Orthorhombic ZrGeSi4O12 from first principles

ZrGeSi4O12 was built from SnSi2O6 (C222; itself made from SiO2 by substitution) by replacing Sn by Zr, then replacing 50% of the Zr by Ge in an ordered pattern. Its cell repeats the parent's along one axis only, so it is a superlattice, whose gap and energy can be far from those of a well-mixed alloy.

Method
Structure relaxed by PBEsol in our DFT code. Also run on that structure: the hybrid HSE03 (VASP). Relaxed separately: the machine-learned potential MACE-MPA-0+D3(BJ).

Computing times, on virtual CPUs of a shared Intel Xeon (Granite Rapids) server
Method | k-points | One run
PBEsol (our DFT code) | 4×4×2 | 69 s on 1 CPU
r2SCAN (our DFT code) | 4×4×2 | 38 s on 1 CPU
HSE03 (VASP) | 2×2×1 | not given
MACE-MPA-0+D3(BJ) | n/a | under 1 s on 1 CPU
One run is the wall time to compute the 18-atom cell from scratch, at fixed geometry with those k-points, plus any analysis of its bands, orbitals and charges, which differs between methods.

A machine-learned potential finds that this structure, once disturbed, distorts and gains at least 7 meV per atom.

Structure
The crystal is orthorhombic (C222). Its primitive cell in POSCAR format:
ZrGeSi4O12
1.0
5.1669 0 0
2.5834 4.7051 0
0 0 11.705
O Si Ge Zr
12 4 1 1
Direct
0.4047 0.7728 0.3972
0.4002 0.785 0.9207
0.1852 0.215 0.0793
0.1774 0.2272 0.6028
0.2211 0.5581 0.2349
0.2207 0.5581 0.7651
0.5953 0.2272 0.3972
0.5998 0.215 0.9207
0.8148 0.785 0.0793
0.8226 0.7728 0.6028
0.7789 0.4419 0.2349
0.7793 0.4419 0.7651
0.5 0.5 0.3148
0.5 0.5 0.8444
0 0.5 0.1556
0 0.5 0.6852
0.5 0 0
0.5 0 0.5

Properties
Property | Method and value
Band gap (eV) | PBEsol gives 4.60, HSE03 gives 6.16
Formation energy (eV/atom) | PBEsol gives −2.680, MACE-MPA-0+D3(BJ) gives −2.781
Volume per atom (Å³) | PBEsol gives 15.81, MACE-MPA-0+D3(BJ) gives 15.86
Harmonic-mean electron mass (m_e) | PBEsol gives 0.670

In PBEsol the gap is direct in this ordered cell; the valence edge is mainly O p.

Stability
At 0 K, PBEsol finds it unstable, with imaginary vibration at the zone centre (down to 70i cm⁻¹).